Crystal record: Cu3NiZn4 (I4/mmm)

Cu3NiZn4 was built from CuZn (P4/mmm; itself made from Cu by substitution) by replacing 25% of the Cu by Ni in an ordered pattern.

VASP relaxed the cell in PBEsol, with PBE PAW potentials (Ni, Cu, Zn), a 500 eV cutoff, Gaussian smearing of 0.1 eV. A copy was also relaxed with the machine-learned potential PET-OMat-S.

Computing times, on virtual CPUs of a shared Intel Xeon server
Method | k-points | One run
PBEsol (VASP) | 9×9×9 | 3.4 min on 1 CPU
PET-OMat-S | n/a | under 1 s on 1 CPU
One run is the wall time to compute the 8-atom cell from scratch, at fixed geometry with those k-points, plus any analysis of its bands, orbitals and charges, which differs between methods.

The properties listed below are for a state with no moment on Ni. The density of states is a broadened average over interpolated bands, and can be 20% or more from the value at the Fermi level itself.

The crystal is tetragonal (I4/mmm). Its primitive cell in POSCAR format:
Cu3NiZn4
1.0
2.6569 2.6569 3.4403
-2.6569 2.6569 -3.4403
-2.6569 -2.6569 3.4403
Ni Cu Zn
1 3 4
Direct
0 0 0
0 0.5 0.5
0.5 0 0.5
0.5 0.5 0
0.5 0 0
0.5 0.5 0.5
0 0 0.5
0 0.5 0

Method | Formation energy (eV/atom) | Volume per atom (Å³) | Bulk modulus (GPa) | Density of states within 0.4 eV of E_F (states/eV per atom)
PBEsol | −0.138 | 12.14 | n/a | 0.33
PET-OMat-S | −0.132 | 12.70 | 120 | n/a

It has no band gap in PBEsol.

At 0 K, PET-OMat-S finds no imaginary vibration in a supercell of 64 atoms.